Relaxed structures: VW3Cr4

In VW3Cr4, one V atom in 4 was replaced by Ti or Fe. All runs used one cell of 32 atoms, in which the atoms and the lattice relaxed.

Ti substituting for V in VW3Cr4 (P4/mmm), 1 in 4, relaxed in r2SCAN:
{"group": "I4/mmm", "cell": {"a": 5.988, "c": 23.888}, "sites": [["Cr", "16m", 0.2477, 0.2477, 0.4387], ["Cr", "16m", 0.2499, 0.2499, 0.1871], ["Ti", "2a", 0, 0, 0], ["V", "2b", 0, 0, 0.5], ["V", "4c", 0, 0.5, 0], ["W", "4d", 0, 0.5, 0.25], ["W", "4e", 0, 0, 0.1233], ["W", "4e", 0, 0, 0.2501], ["W", "4e", 0, 0, 0.377], ["W", "8g", 0, 0.5, 0.1231]]}

Ti substituting for V in VW3Cr4 (P4/mmm), 1 in 4, relaxed in PBEsol:
{"group": "I4/mmm", "cell": {"a": 5.956, "c": 23.757}, "sites": [["Cr", "16m", 0.2479, 0.2479, 0.4391], ["Cr", "16m", 0.25, 0.25, 0.187], ["Ti", "2a", 0, 0, 0], ["V", "2b", 0, 0, 0.5], ["V", "4c", 0, 0.5, 0], ["W", "4d", 0, 0.5, 0.25], ["W", "4e", 0, 0, 0.1232], ["W", "4e", 0, 0, 0.2501], ["W", "4e", 0, 0, 0.3771], ["W", "8g", 0, 0.5, 0.123]]}

Fe substituting for V in VW3Cr4 (P4/mmm), 1 in 4, spin-polarized, relaxed in r2SCAN (doubtful):
{"group": "I4/mmm", "cell": {"a": 5.993, "c": 23.896}, "sites": [["Cr", "16m", 0.2494, 0.2494, 0.0602], ["Cr", "16m", 0.2498, 0.2498, 0.1867], ["Fe", "2a", 0, 0, 0], ["V", "2b", 0, 0, 0.5], ["V", "4c", 0, 0.5, 0], ["W", "4d", 0, 0.5, 0.25], ["W", "4e", 0, 0, 0.1227], ["W", "4e", 0, 0, 0.2496], ["W", "4e", 0, 0, 0.3757], ["W", "8g", 0, 0.5, 0.1237]]}

Fe substituting for V in VW3Cr4 (P4/mmm), 1 in 4, spin-polarized, relaxed in PBEsol:
{"group": "I4/mmm", "cell": {"a": 5.94, "c": 23.64}, "sites": [["Cr", "16m", 0.2497, 0.2497, 0.4405], ["Cr", "16m", 0.2498, 0.2498, 0.1865], ["Fe", "2a", 0, 0, 0], ["V", "2b", 0, 0, 0.5], ["V", "4c", 0, 0.5, 0], ["W", "4d", 0, 0.5, 0.25], ["W", "4e", 0, 0, 0.1212], ["W", "4e", 0, 0, 0.2494], ["W", "4e", 0, 0, 0.3768], ["W", "8g", 0, 0.5, 0.1223]]}
